Crystal record: Rb2GeSe2O8 (R-3m)

Rb2GeSe2O8 was modelled from Rb2PbSe2O8 (R-3m) by replacing Pb by Ge.

Structure relaxed by HSE06 in the program VASP. Also run on that structure: G0W0@HSE06 (VASP). Relaxed separately: r2SCAN (VASP) and the machine-learned potential SevenNet-l3i5.

Computing times, on virtual CPUs of a shared Intel Xeon server
Method | k-points | One run
HSE06 (VASP) | 2×2×2 | 6.6 min on 2 CPUs
r2SCAN (VASP) | 5×5×5 | 5.6 min on 1 CPU
OFR2 (VASP) | 5×5×5 | 3.7 min on 1 CPU
revTPSS (VASP) | 5×5×5 | 4.4 min on 2 CPUs
DSH (VASP) | 3×3×3 | 4.7 min on 16 CPUs
G0W0@HSE06 (VASP) | 3×3×3 | 45 min on 16 CPUs
evGW0@r2SCAN (VASP) | 2×2×2 | 7.2 min on 16 CPUs
SevenNet-l3i5 | n/a | under 1 s on 1 CPU
One run is the wall time to compute the 13-atom cell from scratch, at fixed geometry with those k-points, plus any analysis of its bands, orbitals and charges, which differs between methods. One run of DSH (VASP) leaves out the run for its permittivity. Semilocal runs correct the energies, forces and stresses of HSE06 (VASP) for a coarse k-mesh, and a single run's time leaves them out.

A machine-learned potential finds that this structure, once disturbed, distorts and gains at least 55 meV per atom. The G0W0@HSE06 gap is rough, as its basis and k-mesh aren't fully converged. The HSE06 k-mesh is coarse, which can put its gap about 0.1 eV off.

Property | HSE06 | G0W0@HSE06 | r2SCAN | SevenNet-l3i5
Band gap (eV) | 4.50 | 5.60 | 3.45 | n/a
Formation energy (eV/atom) | −1.082 | n/a | −1.181 | −1.068
Volume per atom (Å³) | 15.77 | n/a | 15.47 | 16.14
Bulk modulus (GPa) | 42 | n/a | 47 | 40
Harmonic-mean electron mass (m_e) | n/a | n/a | 0.546 | n/a
Harmonic-mean hole mass (m_e) | n/a | n/a | 2.28 | n/a
Shear modulus (GPa) | 20 | n/a | 24 | 18
Debye temperature from elasticity (K) | 287 | n/a | 312 | 276
Highest TO phonon at Γ (cm⁻¹) | n/a | n/a | n/a | 918

In HSE06 the gap is indirect. The self-consistent evGW0@r2SCAN in the program VASP gives a band gap of 5.51 eV.

At 0 K, PBEsol in the program VASP finds it unstable, with imaginary vibration at the zone centre (down to 57i cm⁻¹).

The crystal is trigonal, R-3m (No. 166, hexagonal axes), with a = 5.710 Å, c = 21.784 Å. Its sites are O 6c (0, 0, 0.3160), 18h (0.1755, 0.3509, 0.0823); Se 6c (0, 0, 0.3901); Rb 6c (0, 0, 0.1960); Ge 3a (0, 0, 0). Ge has 6 O at 2.50 Å; Se has 4 O at 1.61 to 1.66 Å.